Relaxed structures: GaAs

Biaxial strain was applied to GaAs in the (001) plane. Positive strain is tensile. The atoms and the rest of the lattice relaxed, so that the only stress is the imposed one.

GaAs (F-43m), -0.8% biaxial strain in the (001) plane, relaxed in PBE (VASP):
{"group": "I-4m2", "cell": {"a": 4.032, "c": 5.786}, "sites": [["As", "2d", 0, 0.5, 0.75], ["Ga", "2a", 0, 0, 0]]}

GaAs (F-43m), -1.6% biaxial strain in the (001) plane, relaxed in PBE (VASP):
{"group": "I-4m2", "cell": {"a": 3.999, "c": 5.824}, "sites": [["As", "2d", 0, 0.5, 0.75], ["Ga", "2a", 0, 0, 0]]}

GaAs (F-43m), -2.4% biaxial strain in the (001) plane, relaxed in PBE (VASP):
{"group": "I-4m2", "cell": {"a": 3.967, "c": 5.862}, "sites": [["As", "2d", 0, 0.5, 0.75], ["Ga", "2a", 0, 0, 0]]}

GaAs (F-43m), -2.4% biaxial strain in the (001) plane, other dimensions held, relaxed in PBE (VASP):
{"group": "I-4m2", "cell": {"a": 3.967, "c": 5.748}, "sites": [["As", "2d", 0, 0.5, 0.75], ["Ga", "2a", 0, 0, 0]]}
